Relaxed structures: Pt3Cd

Films of Pt3Cd with (111) faces were cut to different thicknesses. Each has the bulk's composition, and bare surfaces. The in-plane lattice was held at the bulk's, and all atoms relaxed.

The (111) surface of Pt3Cd (Pm-3m), 4.6 Å film, relaxed in r2SCAN (VASP):
8
Lattice="5.674 0 0 -2.837 4.9139 0 0 0 15.2986" pbc="T T F"
Cd 2.837 1.638 6.137
Pt 0 1.707 6.596
Pt -1.359 4.061 6.596
Pt 1.359 4.061 6.596
Pt 1.478 0.853 8.703
Pt 4.196 0.853 8.703
Pt 2.837 3.207 8.703
Cd 0 3.276 9.162

The (111) surface of Pt3Cd (Pm-3m), 6.9 Å film, relaxed in r2SCAN (VASP):
12
Lattice="5.674 0 0 -2.837 4.9139 0 0 0 17.5972" pbc="T T F"
Cd 2.837 1.638 6.235
Pt 0 1.637 6.558
Pt -1.419 4.095 6.558
Pt 1.419 4.095 6.558
Pt 1.419 0.819 8.799
Pt 4.256 0.819 8.799
Cd 0 3.276 8.799
Pt 2.837 3.276 8.799
Pt 2.837 0.001 11.039
Pt 1.419 2.457 11.039
Pt 4.255 2.457 11.039
Cd 0 0 11.362

The (111) surface of Pt3Cd (Pm-3m), 9.2 Å film, relaxed in r2SCAN (VASP):
16
Lattice="5.674 0 0 -2.837 4.9139 0 0 0 19.8958" pbc="T T F"
Cd 2.837 1.638 6.204
Pt 0 1.631 6.579
Pt -1.425 4.098 6.579
Pt 1.425 4.098 6.579
Pt 1.448 0.836 8.8
Pt 4.226 0.836 8.8
Pt 2.837 3.242 8.8
Cd 0 3.276 8.84
Cd 0 0 11.056
Pt 2.837 0.034 11.096
Pt 1.448 2.44 11.096
Pt 4.226 2.44 11.096
Pt 0 1.645 13.316
Pt -1.413 4.091 13.316
Pt 1.413 4.091 13.316
Cd 2.837 1.638 13.692

The (111) surface of Pt3Cd (Pm-3m), 11.5 Å film, relaxed in r2SCAN (VASP):
20
Lattice="5.674 0 0 -2.837 4.9139 0 0 0 22.1944" pbc="T T F"
Cd 2.837 1.638 6.244
Pt 0 1.63 6.558
Pt -1.426 4.099 6.558
Pt 1.426 4.099 6.558
Pt 1.439 0.831 8.815
Pt 4.235 0.831 8.815
Cd 0 3.276 8.804
Pt 2.837 3.252 8.815
Cd 0 0 11.097
Pt 2.837 0 11.097
Pt -1.419 2.457 11.097
Pt 1.419 2.457 11.097
Cd 2.837 1.638 13.39
Pt 0 1.661 13.379
Pt -1.398 4.083 13.379
Pt 1.398 4.083 13.379
Pt 1.411 0.815 15.637
Pt 4.263 0.815 15.637
Pt 2.837 3.284 15.637
Cd 0 3.276 15.95

The (111) surface of Pt3Cd (Pm-3m), 11.5 Å film, relaxed in PBEsol (VASP):
20
Lattice="5.6303 0 0 -2.8152 4.876 0 0 0 22.1944" pbc="T T F"
Cd 2.815 1.625 6.278
Pt 0 1.617 6.587
Pt -1.415 4.068 6.587
Pt 1.415 4.068 6.587
Pt 1.428 0.824 8.824
Pt 4.203 0.824 8.824
Pt 2.815 3.228 8.824
Cd 0 3.251 8.822
Cd 0 0 11.097
Pt 2.815 0 11.097
Pt -1.408 2.438 11.097
Pt 1.408 2.438 11.097
Pt 0 1.648 13.37
Cd 2.815 1.625 13.373
Pt -1.388 4.052 13.37
Pt 1.388 4.052 13.37
Pt 1.4 0.808 15.607
Pt 4.23 0.808 15.607
Pt 2.815 3.259 15.607
Cd 0 3.251 15.916
